Computed properties of NaAgBr2 (P4/mmm)

This crystal was modelled from NaAgCl2 (P4/mmm; itself made from NaCl by substitution) by replacing Cl by Br.

The geometry is from PBEsol (VASP, 520 eV cutoff) under symmetry constraints. Single-point runs followed with G0W0@PBEsol (VASP) and r2SCAN (Quantum ESPRESSO). Values from the machine-learned potential PET-MAD-S 1.6 follow a separate relaxation.

Computing times, on virtual CPUs of a shared server
Method | k-points | One run
PBEsol (VASP) | 7×7×5 | not given
r2SCAN (Quantum ESPRESSO) | 7×7×5 | 3.1 min on 2 CPUs
HSE06@PBE (GPAW) | 4×4×3 | not given
G0W0@PBEsol (VASP) | 3×3×2 | not given
PET-MAD-S 1.6 | n/a | under 1 s on 1 CPU
One run is the wall time to compute the 4-atom cell from scratch, at fixed geometry with those k-points, plus any analysis of its bands, orbitals and charges, which differs between methods.

The G0W0@PBEsol k-mesh misses a band edge, which was reached by a step of 0.21 eV along the PBEsol bands. The formation energy's elemental references include the Br2 molecule.

The crystal is tetragonal (P4/mmm). Its primitive cell in POSCAR format:
NaAgBr2
1.0
0 -2.885 2.885
0 2.885 2.885
-5.763 0 0
Na Br Ag
1 2 1
Direct
0 0 0
0 0 0.5
0.5 0.5 0
0.5 0.5 0.5

Na has 6 Br at 2.88 Å; Ag has 6 Br at 2.88 Å.

Band gap (eV): PBEsol gives 0.81, G0W0@PBEsol gives 2.26, r2SCAN gives 1.50
Formation energy (eV/atom): PBEsol gives −1.022, PET-MAD-S 1.6 gives −1.233
Volume per atom (Å³): PBEsol gives 23.98, PET-MAD-S 1.6 gives 25.08
Mean static permittivity: PBEsol gives 11.4
Bulk modulus (GPa): PBEsol gives 36, PET-MAD-S 1.6 gives 35
Harmonic-mean electron mass (m_e): PBEsol gives 0.219, r2SCAN gives 0.243
Harmonic-mean hole mass (m_e): PBEsol gives 0.57, r2SCAN gives 0.60
Mean electronic permittivity: PBEsol gives 4.69

In PBEsol the gap is indirect; the valence edge is mainly Ag d and Br p; the conduction edge is mainly Ag s. Local-orbital BLYP in the program SIESTA disagrees on the volume per atom, giving 27.94 Å³.

At 0 K, PBEsol finds no imaginary vibration at the zone centre.